Relaxed structures: Zn4SeTe3

One point defect at a time was put into Zn4SeTe3: Zn vacancy (site 1 of 4); Zn vacancy (site 4 of 4). The perfect cell has 32 atoms. Its lattice was held, and the atoms relaxed.

A neutral Zn vacancy (site 1 of 4) in Zn4SeTe3 (R3m), 32-atom cell, relaxed in PBE (GPAW):
{"group": "R3m", "cell": {"a": 8.574, "c": 41.922}, "sites": [["Se", "3a", 0, 0, 0.6879], ["Se", "9b", 0.0002, 0.5001, 0.6881], ["Te", "3a", 0, 0, 0.1816], ["Te", "3a", 0, 0, 0.4356], ["Te", "3a", 0, 0, 0.9394], ["Te", "9b", 0.0006, 0.5003, 0.9393], ["Te", "9b", 0.0022, 0.5011, 0.187], ["Te", "9b", 0.1758, 0.3516, 0.7696], ["Zn", "3a", 0, 0, 0.3718], ["Zn", "3a", 0, 0, 0.6288], ["Zn", "3a", 0, 0, 0.8756], ["Zn", "9b", 0, 0.5, 0.6292], ["Zn", "9b", 0.002, 0.501, 0.3731], ["Zn", "9b", 0.0148, 0.5074, 0.8758], ["Zn", "9b", 0.1708, 0.3416, 0.4564]]}

A neutral Zn vacancy (site 4 of 4) in Zn4SeTe3 (R3m), 32-atom cell, relaxed in PBE (GPAW):
{"group": "R3m", "cell": {"a": 8.574, "c": 41.922}, "sites": [["Se", "3a", 0, 0, 0.6874], ["Se", "9b", 0.0002, 0.5001, 0.6876], ["Te", "3a", 0, 0, 0.1876], ["Te", "3a", 0, 0, 0.4357], ["Te", "3a", 0, 0, 0.9343], ["Te", "9b", 0.0013, 0.5007, 0.4354], ["Te", "9b", 0.0023, 0.5011, 0.9392], ["Te", "9b", 0.1758, 0.3515, 0.5217], ["Zn", "3a", 0, 0, 0.1242], ["Zn", "3a", 0, 0, 0.3715], ["Zn", "3a", 0, 0, 0.6279], ["Zn", "9b", 0.0011, 0.5005, 0.1259], ["Zn", "9b", 0.0145, 0.5073, 0.6283], ["Zn", "9b", 0.1667, 0.3334, 0.7049], ["Zn", "9b", 0.1707, 0.3414, 0.2087]]}
